Relaxed structures from a DFT study of Ir on Y's site in Y2O3 (Ia-3)

They can include metastable forms and reference structures, such as a clean host or a free molecule. Learned potentials proposed many of the starting structures, and made any amorphous part.

A periodic cell (IrO48Y31), relaxed in r2SCAN:
80
Lattice="0 0 -10.6087 0 10.6087 0 10.6087 0 0" pbc="T T T"
Y 7.994 2.257 -10.594
Y 2.631 2.972 -10.583
O 9.198 9.285 -9.662
O 3.835 1.384 -9.566
O 6.814 3.92 -9.569
O 1.493 6.708 -9.575
O 9.659 1.408 -9.288
O 1.042 3.836 -9.228
O 6.355 6.815 -9.246
O 4.222 9.123 -9.236
O 1.323 9.659 -9.201
O 6.707 1.035 -9.117
O 3.925 4.258 -9.114
O 9.231 6.385 -9.128
Y 0.014 7.994 -8.354
Y 5.319 2.655 -8.304
Y 2.973 0.026 -7.98
Y 2.305 5.319 -7.956
Y 7.618 5.315 -7.967
Y 8.35 10.591 -7.997
Y 0.026 2.632 -7.637
Y 5.293 7.965 -7.622
O 1.384 1.043 -6.775
O 9.241 4.251 -6.819
O 3.922 6.357 -6.795
O 6.688 9.567 -6.818
O 4.257 1.498 -6.685
O 6.356 3.817 -6.688
O 1.04 6.815 -6.692
O 9.573 9.115 -6.71
O 9.124 1.375 -6.389
O 1.496 3.925 -6.353
O 6.79 6.684 -6.358
O 3.791 9.242 -6.36
Y -0.001 0 -5.307
Y 5.303 0 -5.306
Y 2.654 2.307 -5.291
Y 7.964 2.988 -5.317
Y -0.001 5.304 -5.307
Y 5.302 5.304 -5.308
Y 2.642 7.62 -5.296
Y 7.953 8.302 -5.324
O 6.815 1.366 -4.255
O 3.816 3.923 -4.255
O 9.108 6.682 -4.261
O 1.482 9.234 -4.227
O 1.034 1.494 -3.903
O 9.566 3.792 -3.922
O 4.25 6.791 -3.926
O 6.35 9.109 -3.928
O 3.918 1.042 -3.796
O 6.684 4.252 -3.82
O 1.365 6.357 -3.795
O 9.223 9.564 -3.838
Y 5.315 2.644 -2.992
Y 10.581 7.977 -2.976
Y 8.301 5.288 -2.656
Y 2.255 0.017 -2.616
Y 2.988 5.292 -2.647
Y 7.635 10.583 -2.635
Y 10.591 2.614 -2.26
Y 5.287 7.954 -2.309
O 1.374 4.223 -1.485
O 6.681 6.351 -1.502
O 3.899 9.574 -1.496
O 9.284 0.949 -1.412
O 6.383 1.483 -1.377
O 4.25 3.791 -1.369
O 9.563 6.774 -1.387
O 0.948 9.2 -1.325
O 1.409 1.324 -0.95
O 9.114 3.9 -1.037
O 3.792 6.688 -1.044
O 6.772 9.225 -1.048
Ir 0.001 0.002 -0.001
Y 5.304 5.304 -0.004
Y 10.607 5.304 -0.003
Y 7.976 7.636 -0.029
Y 2.613 8.349 -0.02
Y 5.303 10.607 -0.001

A periodic cell (IrO48Y31, charge +2, atomic moments summing to 1.9 μB), relaxed in r2SCAN:
80
Lattice="0 0 -10.6087 0 10.6087 0 10.6087 0 0" pbc="T T T"
Y 7.957 2.28 -10.592
Y 2.659 2.999 -10.558
O 9.267 9.339 -9.766
O 3.84 1.387 -9.572
O 6.821 3.915 -9.573
O 1.49 6.733 -9.572
O 9.764 1.337 -9.342
O 6.354 6.816 -9.25
O 1.267 9.761 -9.27
O 1.039 3.841 -9.224
O 4.186 9.122 -9.238
O 6.732 1.038 -9.12
O 3.921 4.256 -9.115
O 9.234 6.421 -9.125
Y 5.326 2.663 -8.295
Y 0.017 7.956 -8.33
Y 2.998 0.052 -7.952
Y 7.619 5.322 -7.958
Y 8.325 10.59 -7.958
Y 2.314 5.327 -7.947
Y 0.051 2.661 -7.612
Y 5.284 7.955 -7.623
O 1.386 1.041 -6.769
O 9.246 4.254 -6.819
O 3.918 6.36 -6.789
O 6.692 9.57 -6.825
O 4.256 1.497 -6.688
O 6.359 3.822 -6.692
O 1.037 6.822 -6.695
O 9.568 9.118 -6.736
O 9.121 1.373 -6.423
O 1.496 3.923 -6.354
O 6.785 6.69 -6.363
O 3.79 9.248 -6.358
Y -0.001 0 -5.307
Y 5.304 0 -5.307
Y 2.663 2.316 -5.284
Y 7.954 2.988 -5.326
Y 5.303 5.304 -5.307
Y 10.608 5.304 -5.307
Y 2.652 7.62 -5.288
Y 7.943 8.293 -5.33
O 6.816 1.361 -4.256
O 3.822 3.919 -4.251
O 9.111 6.685 -4.26
O 1.486 9.235 -4.19
O 1.038 1.491 -3.877
O 9.569 3.785 -3.918
O 4.247 6.786 -3.921
O 6.351 9.111 -3.926
O 3.915 1.038 -3.789
O 6.689 4.248 -3.825
O 1.359 6.355 -3.795
O 9.221 9.568 -3.845
Y 5.322 2.653 -2.991
Y 10.555 7.948 -3.002
Y 2.281 0.018 -2.656
Y 2.986 5.286 -2.656
Y 8.292 5.281 -2.667
Y 7.609 10.556 -2.662
Y 10.589 2.653 -2.284
Y 5.28 7.945 -2.318
O 1.372 4.187 -1.488
O 6.685 6.352 -1.5
O 3.874 9.57 -1.494
O 6.42 1.486 -1.376
O 4.252 3.792 -1.363
O 9.567 6.767 -1.39
O 9.34 0.846 -1.343
O 0.843 9.271 -1.272
O 9.116 3.875 -1.042
O 3.785 6.693 -1.041
O 6.766 9.221 -1.043
O 1.339 1.269 -0.847
Y 7.947 7.608 -0.055
Ir -0.001 -0.001 -0.001
Y 5.303 -0.001 -0.003
Y 5.303 5.304 -0.002
Y 10.607 5.304 -0.002
Y 2.65 8.328 -0.022

A periodic cell (IrO48Y31, charge +4, atomic moments summing to 1.9 μB), relaxed in r2SCAN:
80
Lattice="0 0 -10.6087 0 10.6087 0 10.6087 0 0" pbc="T T T"
Y 7.934 2.3 -10.593
Y 2.667 3.014 -10.545
O 9.299 9.374 -9.849
O 3.837 1.387 -9.579
O 6.82 3.913 -9.578
O 1.488 6.749 -9.569
O 9.836 1.309 -9.375
O 6.35 6.817 -9.253
O 1.236 9.842 -9.304
O 1.032 3.841 -9.222
O 4.172 9.12 -9.237
O 6.749 1.041 -9.124
O 3.92 4.257 -9.115
O 9.235 6.437 -9.121
Y 5.327 2.664 -8.293
Y 0.02 7.936 -8.313
Y 7.626 5.327 -7.961
Y 3.009 0.066 -7.939
Y 2.318 5.328 -7.948
Y 8.308 10.589 -7.937
Y 0.067 2.667 -7.601
Y 5.278 7.958 -7.629
O 1.388 1.032 -6.767
O 9.249 4.256 -6.821
O 3.914 6.364 -6.785
O 9.567 9.12 -6.755
O 6.694 9.574 -6.826
O 4.257 1.496 -6.691
O 6.363 3.824 -6.696
O 1.033 6.825 -6.699
O 9.118 1.374 -6.441
O 1.494 3.922 -6.353
O 6.782 6.691 -6.367
O 3.789 9.25 -6.353
Y 5.303 0 -5.307
Y 10.607 0 -5.307
Y 2.663 2.317 -5.283
Y 7.956 2.98 -5.332
Y 5.302 5.303 -5.308
Y 10.606 5.305 -5.308
Y 2.65 7.627 -5.281
Y 7.944 8.291 -5.331
O 6.817 1.357 -4.261
O 9.112 6.687 -4.26
O 3.823 3.917 -4.245
O 1.488 9.235 -4.174
O 1.041 1.488 -3.859
O 9.574 3.785 -3.915
O 4.244 6.784 -3.918
O 6.349 9.112 -3.923
O 3.912 1.034 -3.787
O 6.692 4.245 -3.83
O 1.356 6.351 -3.793
O 9.219 9.575 -3.846
Y 5.329 2.651 -2.986
Y 10.541 7.941 -3.013
Y 2.298 0.017 -2.676
Y 2.981 5.282 -2.651
Y 8.289 5.279 -2.665
Y 7.598 10.543 -2.675
Y 10.585 2.671 -2.301
Y 5.279 7.944 -2.32
O 1.371 4.17 -1.494
O 6.686 6.352 -1.498
O 3.858 9.568 -1.49
O 6.434 1.488 -1.377
O 4.255 3.788 -1.362
O 9.573 6.767 -1.391
O 9.37 0.766 -1.309
O 0.77 9.299 -1.239
O 9.119 3.859 -1.043
O 3.786 6.696 -1.035
O 6.77 9.221 -1.035
O 1.308 1.234 -0.766
Y 7.939 7.596 -0.068
Y 5.303 -0.001 -0.002
Ir 10.607 0 -0.003
Y -0.001 5.305 -0.003
Y 5.302 5.303 -0.004
Y 2.672 8.308 -0.021

A periodic cell (IrO48Y31, charge -2), relaxed in r2SCAN:
80
Lattice="0 0 -10.6087 0 10.6087 0 10.6087 0 0" pbc="T T T"
Y 5.309 0.008 -10.59
Y 7.961 2.311 -10.585
Y 2.628 2.955 -10.601
O 1.494 6.682 -9.58
O 9.182 9.336 -9.644
O 3.809 1.392 -9.546
O 6.782 3.937 -9.549
O 1.052 3.826 -9.225
O 6.38 6.828 -9.236
O 4.276 9.136 -9.209
O 1.378 9.619 -9.249
O 6.625 1.031 -9.095
O 3.919 4.26 -9.115
O 9.238 6.384 -9.129
O 9.247 1.851 -8.983
Y 0.012 8.036 -8.389
Y 5.295 2.655 -8.29
Y 2.962 0.01 -7.99
Y 8.344 0.078 -8.011
Y 2.299 5.316 -7.963
Y 7.616 5.311 -7.963
Y 10.599 2.675 -7.595
Y 5.308 7.979 -7.616
O 1.37 1.049 -6.797
O 9.207 4.285 -6.777
O 3.927 6.348 -6.803
O 6.688 9.591 -6.807
O 4.241 1.501 -6.668
O 6.331 3.825 -6.671
O 1.026 6.822 -6.734
O 9.555 9.13 -6.741
O 3.804 9.232 -6.359
O 9.101 1.388 -6.277
O 1.514 3.945 -6.333
O 6.786 6.683 -6.346
Y 10.582 0.009 -5.314
Y 2.626 2.287 -5.262
Y 7.946 2.994 -5.289
Y 5.283 5.307 -5.286
Y 10.596 5.303 -5.326
Y 2.618 7.609 -5.311
Y 7.956 8.323 -5.335
Y 5.289 10.605 -5.294
O 1.421 9.234 -4.432
O 9.088 6.663 -4.289
O 6.777 1.376 -4.245
O 3.784 3.936 -4.23
O 1.018 1.459 -3.9
O 9.566 3.775 -3.91
O 1.365 6.264 -3.909
O 4.259 6.807 -3.914
O 6.348 9.11 -3.926
O 3.884 1.006 -3.797
O 6.66 4.255 -3.791
O 9.203 9.564 -3.842
Y 5.264 2.629 -2.984
Y 0 7.936 -3.006
Y 8.313 5.283 -2.657
Y 2.962 5.385 -2.61
Y 2.244 10.441 -2.603
Y 7.644 10.598 -2.614
Y 5.298 7.974 -2.282
Y 0.005 2.563 -2.247
O 1.782 8.31 -1.963
O 1.375 4.229 -1.482
O 6.721 6.36 -1.498
O 4.014 9.656 -1.473
O 9.259 0.985 -1.408
O 6.347 1.49 -1.388
O 4.244 3.805 -1.365
O 9.571 6.76 -1.396
O 1.497 1.282 -1.029
O 9.116 3.913 -1.044
O 3.918 6.669 -0.985
O 6.803 9.231 -1.039
Ir 0.073 10.504 -0.149
Y 0.004 5.296 -0.005
Y 5.331 5.3 0
Y 8.012 7.663 -0.028
Y 2.633 8.304 -0.044

A periodic cell (IrO48Y31, charge -1, atomic moments summing to 0.9 μB), relaxed in r2SCAN:
80
Lattice="0 0 -10.6087 0 10.6087 0 10.6087 0 0" pbc="T T T"
Y 7.959 2.302 -10.584
Y 2.618 2.959 -10.586
O 3.817 1.384 -9.563
O 6.778 3.939 -9.561
O 1.495 6.692 -9.573
O 9.161 9.312 -9.624
O 1.047 3.837 -9.219
O 6.362 6.818 -9.246
O 4.253 9.13 -9.225
O 1.354 9.626 -9.219
O 6.643 1.032 -9.111
O 9.379 1.714 -9.085
O 3.915 4.259 -9.118
O 9.232 6.385 -9.13
Y 0.011 8.021 -8.367
Y 5.298 2.653 -8.299
Y 2.963 0.018 -7.992
Y 8.341 0.052 -7.997
Y 2.301 5.319 -7.958
Y 7.619 5.311 -7.966
Y 0 2.66 -7.604
Y 5.308 7.976 -7.624
O 1.38 1.047 -6.783
O 9.228 4.279 -6.784
O 3.933 6.355 -6.807
O 6.691 9.58 -6.808
O 4.248 1.498 -6.68
O 6.351 3.816 -6.683
O 1.035 6.82 -6.706
O 9.572 9.131 -6.718
O 6.793 6.687 -6.36
O 3.804 9.238 -6.366
O 9.126 1.383 -6.298
O 1.514 3.945 -6.33
Y 5.303 0 -5.307
Y 10.607 0 -5.306
Y 2.643 2.296 -5.283
Y 7.964 2.995 -5.296
Y 5.303 5.304 -5.307
Y 10.608 5.304 -5.307
Y 2.643 7.613 -5.318
Y 7.964 8.312 -5.331
O 3.814 3.922 -4.254
O 9.092 6.663 -4.283
O 1.48 9.225 -4.316
O 6.802 1.37 -4.248
O 1.035 1.478 -3.896
O 9.571 3.788 -3.908
O 4.256 6.792 -3.931
O 6.358 9.11 -3.934
O 3.915 1.028 -3.805
O 6.673 4.254 -3.808
O 1.378 6.329 -3.829
O 9.226 9.561 -3.831
Y 5.298 2.632 -2.99
Y 10.607 7.949 -3.01
Y 8.305 5.289 -2.655
Y 2.987 5.298 -2.647
Y 2.265 10.556 -2.617
Y 7.643 10.591 -2.622
Y 5.308 7.955 -2.314
Y 10.595 2.587 -2.247
O 1.374 4.223 -1.483
O 6.692 6.349 -1.496
O 1.227 8.895 -1.528
O 3.963 9.576 -1.503
O 9.253 0.982 -1.394
O 6.353 1.477 -1.389
O 4.244 3.79 -1.368
O 9.559 6.772 -1.394
O 3.828 6.669 -1.052
O 6.79 9.223 -1.052
O 1.446 1.297 -0.99
O 9.112 3.916 -1.04
Y 5.304 -0.001 -0.002
Ir 10.607 0 -0.002
Y -0.001 5.304 -0.002
Y 5.304 5.304 -0.003
Y 7.988 7.649 -0.027
Y 2.647 8.306 -0.031

A periodic cell (IrO48Y31, charge +1, atomic moments summing to 1 μB), relaxed in r2SCAN:
80
Lattice="0 0 -10.6087 0 10.6087 0 10.6087 0 0" pbc="T T T"
Y 7.974 2.26 -10.599
Y 2.645 2.986 -10.575
O 9.247 9.303 -9.712
O 3.835 1.383 -9.572
O 6.82 3.914 -9.574
O 1.491 6.721 -9.576
O 9.725 1.357 -9.324
O 1.036 3.833 -9.228
O 6.351 6.817 -9.246
O 4.211 9.119 -9.236
O 1.291 9.703 -9.232
O 6.724 1.033 -9.118
O 3.921 4.258 -9.115
O 9.232 6.399 -9.124
Y 5.321 2.657 -8.305
Y 0.018 7.971 -8.334
Y 2.985 0.032 -7.971
Y 2.308 5.321 -7.952
Y 7.615 5.319 -7.963
Y 8.342 10.576 -7.986
Y 0.042 2.643 -7.621
Y 5.288 7.959 -7.618
O 1.385 1.036 -6.776
O 9.243 4.253 -6.825
O 3.917 6.356 -6.791
O 6.691 9.569 -6.822
O 4.257 1.493 -6.692
O 6.354 3.817 -6.693
O 1.043 6.818 -6.688
O 9.57 9.112 -6.717
O 9.119 1.371 -6.415
O 1.495 3.922 -6.353
O 6.789 6.687 -6.357
O 3.789 9.243 -6.354
Y 5.302 -0.001 -5.307
Y 10.606 0.001 -5.307
Y 2.661 2.309 -5.293
Y 7.959 2.989 -5.325
Y 5.302 5.303 -5.308
Y 10.607 5.305 -5.308
Y 2.648 7.619 -5.285
Y 7.946 8.299 -5.322
O 6.816 1.365 -4.26
O 3.816 3.921 -4.255
O 9.11 6.686 -4.26
O 1.486 9.238 -4.2
O 1.037 1.496 -3.896
O 9.566 3.791 -3.926
O 4.254 6.79 -3.921
O 6.35 9.114 -3.922
O 3.915 1.04 -3.79
O 6.688 4.253 -3.824
O 1.362 6.354 -3.79
O 9.221 9.571 -3.837
Y 5.32 2.65 -2.996
Y 10.567 7.964 -2.992
Y 8.299 5.285 -2.661
Y 2.264 0.03 -2.628
Y 2.992 5.291 -2.649
Y 7.621 10.578 -2.644
Y 10.587 2.637 -2.28
Y 5.284 7.952 -2.309
O 1.374 4.208 -1.491
O 6.686 6.351 -1.499
O 3.883 9.576 -1.495
O 9.315 0.905 -1.382
O 6.394 1.489 -1.378
O 4.254 3.789 -1.369
O 9.568 6.776 -1.386
O 0.881 9.251 -1.29
O 9.116 3.887 -1.037
O 3.787 6.694 -1.037
O 6.772 9.225 -1.042
O 1.36 1.305 -0.902
Y 5.304 -0.001 -0.002
Ir 10.607 0 -0.003
Y 0 5.305 -0.004
Y 5.303 5.303 -0.004
Y 7.961 7.623 -0.037
Y 2.631 8.348 -0.016

A periodic cell (IrO48Y31, charge +3, atomic moments summing to 2.8 μB), relaxed in r2SCAN:
80
Lattice="0 0 -10.6087 0 10.6087 0 10.6087 0 0" pbc="T T T"
Y 7.935 2.298 -10.594
Y 2.674 3.016 -10.55
O 9.298 9.362 -9.823
O 3.836 1.388 -9.577
O 6.822 3.915 -9.58
O 1.486 6.748 -9.571
O 9.819 1.311 -9.366
O 6.348 6.818 -9.252
O 1.243 9.824 -9.301
O 1.034 3.838 -9.223
O 4.174 9.12 -9.236
O 6.748 1.039 -9.124
O 3.919 4.259 -9.113
O 9.233 6.435 -9.122
Y 5.328 2.667 -8.295
Y 0.019 7.936 -8.312
Y 7.617 5.327 -7.955
Y 3.018 0.061 -7.937
Y 2.316 5.331 -7.943
Y 8.309 10.588 -7.939
Y 0.061 2.673 -7.594
Y 5.279 7.951 -7.62
O 1.388 1.033 -6.773
O 9.248 4.258 -6.823
O 3.913 6.36 -6.785
O 9.567 9.12 -6.751
O 6.691 9.575 -6.828
O 4.258 1.498 -6.69
O 6.359 3.824 -6.697
O 1.032 6.825 -6.694
O 9.119 1.374 -6.439
O 1.497 3.92 -6.352
O 6.783 6.693 -6.363
O 3.789 9.248 -6.351
Y 5.303 0 -5.307
Y 10.607 0 -5.307
Y 2.667 2.317 -5.281
Y 7.951 2.99 -5.332
Y 5.303 5.304 -5.307
Y 10.607 5.304 -5.308
Y 2.655 7.618 -5.281
Y 7.939 8.291 -5.332
O 6.817 1.359 -4.263
O 3.823 3.915 -4.25
O 9.11 6.688 -4.262
O 1.486 9.235 -4.175
O 1.04 1.488 -3.863
O 9.575 3.784 -3.919
O 4.248 6.784 -3.917
O 6.348 9.111 -3.924
O 3.915 1.033 -3.786
O 6.693 4.248 -3.828
O 1.357 6.349 -3.791
O 9.218 9.575 -3.841
Y 5.327 2.656 -2.994
Y 10.545 7.935 -3.019
Y 2.297 0.019 -2.674
Y 2.99 5.282 -2.658
Y 8.29 5.277 -2.671
Y 7.589 10.547 -2.677
Y 10.587 2.672 -2.301
Y 5.278 7.941 -2.319
O 1.373 4.173 -1.492
O 6.687 6.349 -1.5
O 3.858 9.569 -1.489
O 6.432 1.489 -1.378
O 4.258 3.789 -1.363
O 9.572 6.771 -1.391
O 9.362 0.784 -1.313
O 0.787 9.297 -1.248
O 9.121 3.86 -1.042
O 3.784 6.694 -1.034
O 6.77 9.22 -1.036
O 1.308 1.246 -0.79
Y 7.933 7.593 -0.064
Y 5.303 0 -0.003
Ir 10.607 -0.001 -0.003
Y -0.001 5.304 -0.003
Y 5.302 5.304 -0.003
Y 2.671 8.31 -0.02

A periodic cell (IrO48Y31), relaxed in r2SCAN:
80
Lattice="0 0 -10.6087 0 10.6087 0 10.6087 0 0" pbc="T T T"
Y 0.063 0.044 -10.57
Y 5.278 0.041 -10.59
Y 5.296 5.306 -10.607
Y 7.956 7.637 -10.593
Y 2.671 8.344 -10.573
O 3.668 1.363 -9.575
O 6.785 3.931 -9.568
O 1.499 6.704 -9.563
O 9.178 9.25 -9.562
O 9.563 1.502 -9.227
O 1.022 3.837 -9.238
O 6.312 6.83 -9.224
O 6.677 1.055 -9.121
O 3.911 4.253 -9.119
O 9.225 6.374 -9.102
O 4.27 9.242 -9.146
O 1.518 9.61 -9.055
Y 5.27 2.624 -8.32
Y 0.049 7.984 -8.289
Ir 3.09 0.001 -7.96
Y 8.308 0 -7.959
Y 2.3 5.304 -7.958
Y 7.603 5.304 -7.959
Y 0.05 2.625 -7.628
Y 5.27 7.985 -7.597
O 1.518 0.998 -6.864
O 4.271 1.367 -6.771
O 9.225 4.234 -6.816
O 3.913 6.356 -6.799
O 6.677 9.554 -6.796
O 6.313 3.78 -6.692
O 1.022 6.773 -6.68
O 9.563 9.107 -6.69
O 9.178 1.359 -6.355
O 1.499 3.905 -6.354
O 3.656 9.25 -6.35
O 6.785 6.678 -6.349
Y 2.67 2.264 -5.346
Y 7.956 2.972 -5.325
Y 5.295 5.302 -5.31
Y 10.596 5.284 -5.307
Y 2.618 7.6 -5.307
Y 7.962 8.296 -5.305
Y 0.063 10.566 -5.347
Y 5.279 10.568 -5.328
O 6.781 1.358 -4.285
O 3.809 3.913 -4.278
O 9.113 6.678 -4.257
O 1.487 9.21 -4.218
O 1.053 1.487 -3.973
O 9.543 3.799 -3.939
O 4.25 6.801 -3.927
O 6.346 9.102 -3.928
O 3.927 1.032 -3.839
O 6.68 4.252 -3.824
O 1.356 6.336 -3.805
O 9.242 9.57 -3.828
Y 5.299 2.648 -3.011
Y 10.601 7.959 -2.977
Y 2.309 0 -2.654
Y 7.617 0 -2.654
Y 2.992 5.305 -2.655
Y 8.288 5.305 -2.654
Y 10.602 2.651 -2.332
Y 5.3 7.961 -2.298
O 9.242 1.039 -1.481
O 1.357 4.274 -1.504
O 6.68 6.356 -1.483
O 3.927 9.576 -1.472
O 6.347 1.507 -1.383
O 4.25 3.809 -1.382
O 9.544 6.81 -1.37
O 1.053 9.122 -1.335
O 1.486 1.399 -1.09
O 9.113 3.931 -1.051
O 3.809 6.696 -1.031
O 6.784 9.25 -1.027
Y 7.963 2.313 -0.003
Y 2.618 3.009 -0.002
Y 10.595 5.325 -0.002

A periodic cell (IrO48Y31, charge +2, atomic moments summing to 1.9 μB), relaxed in r2SCAN:
80
Lattice="0 0 -10.6087 0 10.6087 0 10.6087 0 0" pbc="T T T"
Y 0.026 0.057 -10.605
Y 7.972 7.629 -10.602
Y 2.677 8.322 -10.6
O 6.787 3.933 -9.553
O 1.496 6.727 -9.553
O 9.199 9.249 -9.56
O 3.47 1.27 -9.384
O 9.555 1.502 -9.231
O 1.02 3.85 -9.241
O 6.31 6.836 -9.234
O 6.649 1.061 -9.124
O 3.916 4.209 -9.117
O 9.225 6.379 -9.095
O 4.257 9.302 -9.116
O 1.596 9.653 -8.989
Y 5.313 2.663 -8.283
Y 0.018 7.951 -8.276
Ir 3.038 0.001 -7.959
Y 8.307 0 -7.959
Y 2.305 5.304 -7.959
Y 7.618 5.304 -7.959
Y 0.019 2.658 -7.642
Y 5.313 7.947 -7.635
O 1.597 0.958 -6.93
O 4.257 1.306 -6.802
O 9.225 4.23 -6.822
O 3.916 6.399 -6.801
O 6.649 9.548 -6.794
O 6.311 3.773 -6.683
O 1.02 6.759 -6.677
O 9.555 9.107 -6.687
O 3.467 9.338 -6.536
O 9.199 1.36 -6.358
O 1.496 3.883 -6.364
O 6.787 6.675 -6.364
Y 5.346 0 -5.289
Y 2.677 2.287 -5.317
Y 7.972 2.98 -5.316
Y 5.302 5.314 -5.301
Y 10.594 5.277 -5.303
Y 2.587 7.58 -5.295
Y 7.963 8.279 -5.305
Y 0.026 10.551 -5.313
O 6.789 1.354 -4.294
O 3.814 3.916 -4.278
O 9.122 6.678 -4.255
O 1.508 9.214 -4.227
O 1.064 1.488 -3.99
O 9.55 3.797 -3.937
O 4.242 6.813 -3.935
O 6.349 9.113 -3.927
O 3.943 1.032 -3.849
O 6.68 4.25 -3.826
O 1.37 6.337 -3.818
O 9.253 9.572 -3.828
Y 5.304 2.662 -3.001
Y 10.607 7.95 -2.973
Y 2.324 0 -2.655
Y 7.631 0 -2.654
Y 2.996 5.304 -2.655
Y 8.288 5.305 -2.654
Y 10.608 2.659 -2.336
Y 5.304 7.948 -2.308
O 9.253 1.037 -1.482
O 1.37 4.272 -1.49
O 6.68 6.359 -1.482
O 3.942 9.577 -1.46
O 6.348 1.497 -1.382
O 4.243 3.797 -1.373
O 9.55 6.813 -1.372
O 1.064 9.121 -1.319
O 1.508 1.395 -1.081
O 9.122 3.931 -1.054
O 3.814 6.693 -1.031
O 6.789 9.255 -1.015
Y 5.345 0 -0.02
Y 7.963 2.33 -0.004
Y 2.587 3.029 -0.014
Y 5.303 5.295 -0.007
Y 10.594 5.331 -0.006

A periodic cell (IrO48Y31, charge +4, atomic moments summing to 1.9 μB), relaxed in r2SCAN:
80
Lattice="0 0 -10.6087 0 10.6087 0 10.6087 0 0" pbc="T T T"
O 9.212 9.242 -9.551
O 6.786 3.937 -9.549
O 1.489 6.768 -9.533
O 3.465 1.223 -9.326
O 1.018 3.872 -9.251
O 9.547 1.499 -9.244
O 6.304 6.847 -9.24
O 6.639 1.064 -9.124
O 3.915 4.186 -9.119
O 9.214 6.368 -9.094
O 4.206 9.371 -9.063
O 1.606 9.719 -8.923
Y 5.348 2.694 -8.288
Y 10.574 7.907 -8.252
Ir 3.007 0.001 -7.961
Y 8.308 0 -7.959
Y 2.308 5.304 -7.959
Y 7.615 5.305 -7.957
Y 10.575 2.702 -7.667
Y 5.347 7.915 -7.63
O 1.605 0.893 -6.999
O 4.207 1.236 -6.855
O 9.215 4.24 -6.822
O 3.914 6.423 -6.798
O 6.637 9.545 -6.794
O 6.305 3.762 -6.677
O 1.018 6.737 -6.667
O 9.547 9.11 -6.674
O 3.456 9.385 -6.596
O 9.212 1.367 -6.366
O 1.49 3.841 -6.384
O 6.785 6.672 -6.366
Y 5.397 0.005 -5.252
Y 2.682 2.304 -5.291
Y 7.975 2.98 -5.307
Y 5.302 5.312 -5.296
Y 10.589 5.265 -5.297
Y 2.572 7.55 -5.275
Y 7.967 8.261 -5.301
Y 10.586 10.549 -5.273
O 6.806 1.352 -4.288
O 3.805 3.906 -4.283
O 9.132 6.672 -4.255
O 1.528 9.221 -4.255
O 1.08 1.492 -3.994
O 3.957 1.033 -3.864
O 9.55 3.793 -3.933
O 4.243 6.807 -3.933
O 6.358 9.117 -3.926
O 6.675 4.249 -3.829
O 1.379 6.333 -3.819
O 9.261 9.563 -3.814
Y 5.31 2.667 -2.993
Y -0.001 7.938 -2.963
Y 2.345 0 -2.655
Y 3.008 5.305 -2.654
Y 8.282 5.305 -2.654
Y 7.645 10.608 -2.654
Y -0.001 2.671 -2.345
Y 5.31 7.942 -2.316
O 9.261 1.047 -1.496
O 1.379 4.276 -1.489
O 6.675 6.36 -1.48
O 6.357 1.492 -1.382
O 4.243 3.802 -1.376
O 9.55 6.818 -1.375
O 3.957 9.576 -1.446
O 1.081 9.119 -1.315
O 1.528 1.389 -1.055
O 9.131 3.937 -1.054
O 3.806 6.703 -1.026
O 6.807 9.256 -1.021
Y 5.397 10.604 -0.057
Y 10.587 0.061 -0.035
Y 7.967 2.347 -0.009
Y 2.573 3.06 -0.035
Y 5.303 5.298 -0.013
Y 10.589 5.344 -0.012
Y 7.974 7.628 0
Y 2.682 8.305 -0.018

A periodic cell (IrO48Y31, charge -2), relaxed in r2SCAN:
80
Lattice="0 0 -10.6087 0 10.6087 0 10.6087 0 0" pbc="T T T"
Y 0.072 0.095 -10.574
Y 5.268 5.324 -10.597
Y 10.607 5.368 -10.6
Y 7.953 7.623 -10.576
Y 2.713 8.384 -10.562
Y 5.357 10.519 -10.572
Y 2.579 2.94 -10.504
O 3.966 1.372 -9.825
O 6.775 3.92 -9.593
O 9.158 9.26 -9.563
O 1.506 6.787 -9.546
O 4.494 8.855 -9.413
O 9.526 1.533 -9.241
O 0.956 3.938 -9.214
O 6.407 6.732 -9.21
O 6.711 1.032 -9.112
O 3.892 4.287 -9.12
O 9.265 6.41 -9.073
O 1.452 9.813 -9.101
Y 5.261 2.626 -8.379
Y 0.061 8.06 -8.287
Ir 2.609 0.835 -8.237
Y 8.316 0.01 -7.953
Y 7.626 5.283 -7.966
Y 2.27 5.318 -7.95
Y 0.118 2.55 -7.657
Y 5.265 7.964 -7.597
O 4.083 1.575 -6.836
O 9.242 4.236 -6.811
O 3.9 6.285 -6.791
O 6.701 9.571 -6.83
O 1.315 0.83 -6.658
O 6.335 3.763 -6.708
O 1.023 6.81 -6.676
O 9.541 9.092 -6.661
O 9.119 1.365 -6.341
O 1.472 3.916 -6.329
O 6.791 6.643 -6.334
O 4 9.031 -6.105
Y 5.248 10.6 -5.401
Y 2.601 2.269 -5.329
Y 7.96 2.989 -5.333
Y 5.277 5.258 -5.322
Y 10.581 5.299 -5.324
Y 2.66 7.591 -5.276
Y 7.92 8.284 -5.306
Y 10.568 10.574 -5.248
O 6.781 1.385 -4.293
O 3.785 3.886 -4.264
O 9.096 6.674 -4.254
O 1.47 9.198 -4.215
O 6.325 9.137 -3.953
O 3.909 1.036 -3.87
O 1.003 1.493 -3.913
O 9.545 3.819 -3.927
O 4.268 6.725 -3.903
O 6.666 4.245 -3.811
O 1.35 6.31 -3.781
O 9.198 9.513 -3.78
Y 5.277 2.627 -2.991
Y -0.001 7.948 -2.965
Y 2.308 0 -2.66
Y 7.597 0.009 -2.675
Y 8.273 5.307 -2.65
Y 2.99 5.27 -2.624
Y 10.602 2.682 -2.306
Y 5.295 7.953 -2.332
O 9.226 1.08 -1.518
O 1.357 4.28 -1.454
O 6.664 6.347 -1.489
O 3.943 9.575 -1.54
O 6.361 1.473 -1.399
O 4.256 3.806 -1.37
O 9.528 6.817 -1.369
O 1.039 9.145 -1.354
O 1.485 1.413 -1.12
O 3.777 6.697 -1.053
O 6.853 9.202 -1.1
O 9.104 3.964 -1.032
Y 7.939 2.313 -0.02
